Relaxed structures: La2Au4Al3Si

In La2Au4Al3Si, one Au atom in 16 (site 1 of 3) was replaced by Zn, Pd or Pt. All runs used one cell of 40 atoms, in which the atoms and the lattice relaxed.

La2Au4Al3Si (P-4m2), relaxed in HISS:
{"group": "P-4m2", "cell": {"a": 4.42, "c": 10.411}, "sites": [["Al", "1c", 0.5, 0.5, 0.5], ["Al", "2g", 0, 0.5, 0.1304], ["Au", "1a", 0, 0, 0], ["Au", "1b", 0.5, 0.5, 0], ["Au", "2g", 0, 0.5, 0.3769], ["La", "2g", 0, 0.5, 0.7451], ["Si", "1d", 0, 0, 0.5]]}

La2Au4Al3Si (P-4m2), relaxed in HSE06:
{"group": "P-4m2", "cell": {"a": 4.43, "c": 10.407}, "sites": [["Al", "1c", 0.5, 0.5, 0.5], ["Al", "2g", 0, 0.5, 0.1302], ["Au", "1a", 0, 0, 0], ["Au", "1b", 0.5, 0.5, 0], ["Au", "2g", 0, 0.5, 0.3764], ["La", "2g", 0, 0.5, 0.7455], ["Si", "1d", 0, 0, 0.5]]}

Zn substituting for Au (site 1 of 3) in La2Au4Al3Si (P-4m2), 1 in 16, relaxed in r2SCAN:
{"group": "I-4m2", "cell": {"a": 8.845, "c": 20.862}, "sites": [["Al", "8h", 0.2487, 0.2513, 0.75], ["Al", "8i", 0, 0.25, 0.5638], ["Al", "8i", 0, 0.2509, 0.0666], ["Au", "2b", 0, 0, 0.5], ["Au", "4f", 0, 0.5, 0.0009], ["Au", "8g", 0.245, 0.245, 0], ["Au", "8i", 0, 0.2497, 0.1889], ["Au", "8i", 0, 0.2507, 0.6869], ["La", "8i", 0, 0.2489, 0.8739], ["La", "8i", 0, 0.2496, 0.3735], ["Si", "2c", 0, 0.5, 0.25], ["Si", "2d", 0, 0.5, 0.75], ["Si", "4e", 0, 0, 0.2508], ["Zn", "2a", 0, 0, 0]]}

Zn substituting for Au (site 1 of 3) in La2Au4Al3Si (P-4m2), 1 in 16, relaxed in PBEsol:
{"group": "I-4m2", "cell": {"a": 8.787, "c": 20.664}, "sites": [["Al", "8h", 0.2488, 0.2512, 0.75], ["Al", "8i", 0, 0.2498, 0.5645], ["Al", "8i", 0, 0.2505, 0.0669], ["Au", "2b", 0, 0, 0.5], ["Au", "4f", 0, 0.5, 0.0008], ["Au", "8g", 0.2457, 0.2457, 0], ["Au", "8i", 0, 0.2497, 0.189], ["Au", "8i", 0, 0.2506, 0.6871], ["La", "8i", 0, 0.249, 0.8734], ["La", "8i", 0, 0.2497, 0.3731], ["Si", "2c", 0, 0.5, 0.25], ["Si", "2d", 0, 0.5, 0.75], ["Si", "4e", 0, 0, 0.2508], ["Zn", "2a", 0, 0, 0]]}

Zn substituting for Au (site 1 of 3) in La2Au4Al3Si (P-4m2), 1 in 16, relaxed in HISS:
{"group": "I-4m2", "cell": {"a": 8.81, "c": 20.905}, "sites": [["Al", "8h", 0.2486, 0.2514, 0.75], ["Al", "8i", 0, 0.2498, 0.5644], ["Al", "8i", 0, 0.2518, 0.0674], ["Au", "2b", 0, 0, 0.5], ["Au", "4f", 0, 0.5, 0.0007], ["Au", "8g", 0.2452, 0.2452, 0], ["Au", "8i", 0, 0.2497, 0.1896], ["Au", "8i", 0, 0.2507, 0.6874], ["La", "8i", 0, 0.2489, 0.8728], ["La", "8i", 0, 0.2494, 0.3726], ["Si", "2c", 0, 0.5, 0.25], ["Si", "2d", 0, 0.5, 0.75], ["Si", "4e", 0, 0, 0.2508], ["Zn", "2a", 0, 0, 0]]}

Zn substituting for Au (site 1 of 3) in La2Au4Al3Si (P-4m2), 1 in 16, relaxed in HSE06:
{"group": "I-4m2", "cell": {"a": 8.833, "c": 20.894}, "sites": [["Al", "8h", 0.2486, 0.2514, 0.75], ["Al", "8i", 0, 0.2498, 0.5643], ["Al", "8i", 0, 0.2521, 0.0674], ["Au", "2b", 0, 0, 0.5], ["Au", "4f", 0, 0.5, 0.0007], ["Au", "8g", 0.245, 0.245, 0], ["Au", "8i", 0, 0.2497, 0.1894], ["Au", "8i", 0, 0.2506, 0.6872], ["La", "8i", 0, 0.2491, 0.8729], ["La", "8i", 0, 0.2494, 0.3728], ["Si", "2c", 0, 0.5, 0.25], ["Si", "2d", 0, 0.5, 0.75], ["Si", "4e", 0, 0, 0.2508], ["Zn", "2a", 0, 0, 0]]}

Pd substituting for Au (site 1 of 3) in La2Au4Al3Si (P-4m2), 1 in 16, relaxed in r2SCAN:
{"group": "I-4m2", "cell": {"a": 8.854, "c": 20.809}, "sites": [["Al", "8h", 0.2498, 0.2502, 0.75], ["Al", "8i", 0, 0.2473, 0.0646], ["Al", "8i", 0, 0.2499, 0.5636], ["Au", "2b", 0, 0, 0.5], ["Au", "4f", 0, 0.5, 0.0015], ["Au", "8g", 0.2448, 0.2448, 0], ["Au", "8i", 0, 0.2496, 0.1878], ["Au", "8i", 0, 0.25, 0.6873], ["La", "8i", 0, 0.2499, 0.3736], ["La", "8i", 0, 0.251, 0.8732], ["Pd", "2a", 0, 0, 0], ["Si", "2c", 0, 0.5, 0.25], ["Si", "2d", 0, 0.5, 0.75], ["Si", "4e", 0, 0, 0.2502]]}

Pd substituting for Au (site 1 of 3) in La2Au4Al3Si (P-4m2), 1 in 16, relaxed in PBEsol:
{"group": "I-4m2", "cell": {"a": 8.797, "c": 20.606}, "sites": [["Al", "8h", 0.2497, 0.2503, 0.75], ["Al", "8i", 0, 0.2465, 0.0652], ["Al", "8i", 0, 0.25, 0.5642], ["Au", "2b", 0, 0, 0.5], ["Au", "4f", 0, 0.5, 0.0016], ["Au", "8g", 0.2454, 0.2454, 0], ["Au", "8i", 0, 0.2496, 0.1881], ["Au", "8i", 0, 0.25, 0.6875], ["La", "8i", 0, 0.25, 0.3733], ["La", "8i", 0, 0.2508, 0.8729], ["Pd", "2a", 0, 0, 0], ["Si", "2c", 0, 0.5, 0.25], ["Si", "2d", 0, 0.5, 0.75], ["Si", "4e", 0, 0, 0.2502]]}

Pd substituting for Au (site 1 of 3) in La2Au4Al3Si (P-4m2), 1 in 16, relaxed in HISS:
{"group": "I-4m2", "cell": {"a": 8.822, "c": 20.835}, "sites": [["Al", "8h", 0.2499, 0.2501, 0.25], ["Al", "8i", 0, 0.2479, 0.0647], ["Al", "8i", 0, 0.2495, 0.5643], ["Au", "2b", 0, 0, 0.5], ["Au", "4f", 0, 0.5, 0.0009], ["Au", "8g", 0.245, 0.245, 0], ["Au", "8i", 0, 0.2496, 0.188], ["Au", "8i", 0, 0.2496, 0.688], ["La", "8i", 0, 0.2499, 0.373], ["La", "8i", 0, 0.2517, 0.8722], ["Pd", "2a", 0, 0, 0], ["Si", "2c", 0, 0.5, 0.25], ["Si", "2d", 0, 0.5, 0.75], ["Si", "4e", 0, 0, 0.2499]]}

Pd substituting for Au (site 1 of 3) in La2Au4Al3Si (P-4m2), 1 in 16, relaxed in HSE06:
{"group": "I-4m2", "cell": {"a": 8.84, "c": 20.838}, "sites": [["Al", "8h", 0.25, 0.25, 0.75], ["Al", "8i", 0, 0.2472, 0.0648], ["Al", "8i", 0, 0.2497, 0.5642], ["Au", "2b", 0, 0, 0.5], ["Au", "4f", 0, 0.5, 0.0012], ["Au", "8g", 0.2449, 0.2449, 0], ["Au", "8i", 0, 0.2496, 0.1879], ["Au", "8i", 0, 0.2497, 0.6877], ["La", "8i", 0, 0.2499, 0.3731], ["La", "8i", 0, 0.2515, 0.8724], ["Pd", "2a", 0, 0, 0], ["Si", "2c", 0, 0.5, 0.25], ["Si", "2d", 0, 0.5, 0.75], ["Si", "4e", 0, 0, 0.2499]]}

Pt substituting for Au (site 1 of 3) in La2Au4Al3Si (P-4m2), 1 in 16, relaxed in r2SCAN:
{"group": "I-4m2", "cell": {"a": 8.859, "c": 20.778}, "sites": [["Al", "8h", 0.25, 0.25, 0.25], ["Al", "8i", 0, 0.2435, 0.0639], ["Al", "8i", 0, 0.2495, 0.564], ["Au", "2b", 0, 0, 0.5], ["Au", "4f", 0, 0.5, 0.0014], ["Au", "8g", 0.2472, 0.2472, 0], ["Au", "8i", 0, 0.2497, 0.1875], ["Au", "8i", 0, 0.2501, 0.6876], ["La", "8i", 0, 0.25, 0.8737], ["La", "8i", 0, 0.2506, 0.3735], ["Pt", "2a", 0, 0, 0], ["Si", "2c", 0, 0.5, 0.25], ["Si", "2d", 0, 0.5, 0.75], ["Si", "4e", 0, 0, 0.2502]]}

Pt substituting for Au (site 1 of 3) in La2Au4Al3Si (P-4m2), 1 in 16, relaxed in PBEsol:
{"group": "I-4m2", "cell": {"a": 8.802, "c": 20.576}, "sites": [["Al", "8h", 0.2499, 0.2501, 0.75], ["Al", "8i", 0, 0.2439, 0.0648], ["Al", "8i", 0, 0.2498, 0.5645], ["Au", "2b", 0, 0, 0.5], ["Au", "4f", 0, 0.5, 0.0017], ["Au", "8g", 0.2472, 0.2472, 0], ["Au", "8i", 0, 0.2497, 0.1879], ["Au", "8i", 0, 0.2502, 0.6877], ["La", "8i", 0, 0.2498, 0.8735], ["La", "8i", 0, 0.2505, 0.3732], ["Pt", "2a", 0, 0, 0], ["Si", "2c", 0, 0.5, 0.25], ["Si", "2d", 0, 0.5, 0.75], ["Si", "4e", 0, 0, 0.2503]]}

Pt substituting for Au (site 1 of 3) in La2Au4Al3Si (P-4m2), 1 in 16, relaxed in HISS:
{"group": "I-4m2", "cell": {"a": 8.819, "c": 20.832}, "sites": [["Al", "8h", 0.2499, 0.2501, 0.25], ["Al", "8i", 0, 0.2418, 0.0645], ["Al", "8i", 0, 0.2488, 0.5644], ["Au", "2b", 0, 0, 0.5], ["Au", "4f", 0, 0.5, 0.0015], ["Au", "8g", 0.2462, 0.2462, 0], ["Au", "8i", 0, 0.2498, 0.188], ["Au", "8i", 0, 0.25, 0.688], ["La", "8i", 0, 0.2504, 0.8728], ["La", "8i", 0, 0.2505, 0.3728], ["Pt", "2a", 0, 0, 0], ["Si", "2c", 0, 0.5, 0.25], ["Si", "2d", 0, 0.5, 0.75], ["Si", "4e", 0, 0, 0.2501]]}

Pt substituting for Au (site 1 of 3) in La2Au4Al3Si (P-4m2), 1 in 16, relaxed in HSE06:
{"group": "I-4m2", "cell": {"a": 8.839, "c": 20.829}, "sites": [["Al", "8h", 0.2499, 0.2501, 0.25], ["Al", "8i", 0, 0.2422, 0.0645], ["Al", "8i", 0, 0.2491, 0.5644], ["Au", "2b", 0, 0, 0.5], ["Au", "4f", 0, 0.5, 0.0016], ["Au", "8g", 0.2466, 0.2466, 0], ["Au", "8i", 0, 0.2498, 0.1878], ["Au", "8i", 0, 0.2501, 0.6878], ["La", "8i", 0, 0.2502, 0.873], ["La", "8i", 0, 0.2505, 0.3729], ["Pt", "2a", 0, 0, 0], ["Si", "2c", 0, 0.5, 0.25], ["Si", "2d", 0, 0.5, 0.75], ["Si", "4e", 0, 0, 0.2501]]}
